Relaxed structures: La5YAs6

Films of La5YAs6 with (010) faces were cut to different thicknesses. Each has the bulk's composition, and bare surfaces. Indices refer to the conventional cell of the ordered crystal (C2/m). On the cubic axes of the simpler crystal in which Y and La aren't told apart, (010) is of the type {110}. The in-plane lattice was held at the bulk's, and all atoms relaxed.

The (010) surface of La5YAs6 (C2/m), 6.4 Å film, relaxed in r2SCAN:
12
Lattice="7.5203 -0.0011 0 -2.5081 7.091 0 0 0 17.3106" pbc="T T F"
As 4.972 1.715 6.546
As 0.04 5.375 6.546
La 0 0 6.61
La 2.506 3.545 6.613
Y 3.76 -0.001 8.655
As 1.299 1.74 8.655
La -1.254 3.546 8.655
As 3.713 5.35 8.655
La 0 0 10.7
La 2.506 3.545 10.698
As 4.972 1.715 10.765
As 0.04 5.375 10.765

The (010) surface of La5YAs6 (C2/m), 6.4 Å film, relaxed in PBEsol:
12
Lattice="7.4126 0 0 -2.4712 6.9886 0 0 0 17.3106" pbc="T T F"
La 0 0 6.631
As 4.899 1.687 6.574
La 2.471 3.494 6.631
As 0.042 5.301 6.574
Y 3.706 0 8.655
As 1.278 1.717 8.655
La -1.236 3.494 8.655
As 3.663 5.272 8.655
La 0 0 10.68
As 4.899 1.687 10.736
La 2.471 3.494 10.68
As 0.042 5.301 10.736

The (010) surface of La5YAs6 (C2/m), 12.8 Å film, relaxed in r2SCAN:
24
Lattice="7.5202 -0.0011 0 -2.5081 7.0911 0 0 0 23.7284" pbc="T T F"
As 4.973 1.718 6.546
As 0.039 5.372 6.546
La 0 0 6.592
La 2.506 3.545 6.594
Y 3.76 -0.001 8.53
La -1.254 3.546 8.526
As 1.3 1.735 8.556
As 3.712 5.355 8.556
La 0 0 10.843
As 4.998 1.744 10.771
La 2.506 3.545 10.828
As 0.014 5.346 10.771
La 3.76 -0.001 12.9
La -1.254 3.546 12.885
As 1.268 1.8 12.957
As 3.744 5.29 12.957
La 0 0 15.203
As 4.966 1.809 15.172
Y 2.506 3.545 15.199
As 0.046 5.28 15.172
La 3.76 -0.001 17.135
La -1.254 3.546 17.137
As 1.293 1.826 17.182
As 3.719 5.264 17.182

The (010) surface of La5YAs6 (C2/m), 12.8 Å film, relaxed in PBEsol:
24
Lattice="7.4126 0 0 -2.4712 6.9886 0 0 0 23.7284" pbc="T T F"
As 4.898 1.686 6.62
As 0.043 5.302 6.62
La 0 0 6.653
La 2.471 3.494 6.655
Y 3.706 0 8.617
As 1.279 1.712 8.609
La -1.236 3.494 8.593
As 3.662 5.276 8.609
As 4.926 1.722 10.782
La 2.471 3.494 10.834
As 0.015 5.267 10.782
La 0 0 10.852
La 3.706 0 12.894
As 1.251 1.773 12.946
La -1.236 3.494 12.876
As 3.69 5.216 12.946
La 0 0 15.136
As 4.898 1.782 15.12
Y 2.471 3.494 15.111
As 0.044 5.206 15.12
La 3.706 0 17.073
As 1.279 1.808 17.108
La -1.236 3.494 17.075
As 3.662 5.181 17.108

The (010) surface of La5YAs6 (C2/m), 19.3 Å film, relaxed in r2SCAN:
36
Lattice="7.5202 -0.0011 0 -2.5081 7.0911 0 0 0 30.1463" pbc="T T F"
La 0 0 6.54
As 4.971 1.716 6.482
La 2.506 3.545 6.544
As 0.041 5.374 6.482
Y 3.76 -0.001 8.493
As 1.299 1.734 8.514
La -1.254 3.546 8.483
As 3.713 5.356 8.514
As 4.998 1.74 10.702
As 0.014 5.35 10.702
La 0 0 10.783
La 2.506 3.545 10.767
La 3.76 -0.001 12.897
As 1.274 1.807 12.94
La -1.254 3.546 12.882
As 3.738 5.283 12.94
La 0 0 15.073
As 4.966 1.815 15.073
Y 2.506 3.545 15.073
As 0.046 5.275 15.073
La 3.76 -0.001 17.249
As 1.274 1.807 17.206
As 3.738 5.283 17.206
La -1.254 3.546 17.264
La 0 0 19.364
As 4.998 1.74 19.444
La 2.506 3.545 19.379
As 0.014 5.35 19.444
As 1.299 1.734 21.633
As 3.713 5.356 21.633
Y 3.76 -0.001 21.653
La -1.254 3.546 21.663
La 0 0 23.606
La 2.506 3.545 23.603
As 4.971 1.716 23.664
As 0.041 5.374 23.664

The (010) surface of La5YAs6 (C2/m), 19.3 Å film, relaxed in PBEsol:
36
Lattice="7.4126 0 0 -2.4712 6.9886 0 0 0 30.1463" pbc="T T F"
As 4.895 1.684 6.6
As 0.046 5.305 6.6
La 0 0 6.652
La 2.471 3.494 6.656
Y 3.706 0 8.631
As 1.277 1.711 8.614
La -1.236 3.494 8.602
As 3.664 5.277 8.614
As 4.924 1.717 10.759
La 2.471 3.494 10.828
As 0.017 5.271 10.759
La 0 0 10.85
La 3.706 0 12.937
La -1.236 3.494 12.917
As 1.258 1.781 12.971
As 3.684 5.207 12.971
La 0 0 15.073
As 4.899 1.789 15.073
Y 2.471 3.494 15.073
As 0.043 5.2 15.073
La 3.706 0 17.209
As 1.258 1.781 17.175
La -1.236 3.494 17.229
As 3.684 5.207 17.175
La 0 0 19.296
La 2.471 3.494 19.318
As 4.924 1.717 19.388
As 0.017 5.271 19.388
Y 3.706 0 21.515
As 1.277 1.711 21.532
La -1.236 3.494 21.544
As 3.664 5.277 21.532
La 0 0 23.494
As 4.895 1.684 23.546
La 2.471 3.494 23.49
As 0.046 5.305 23.546
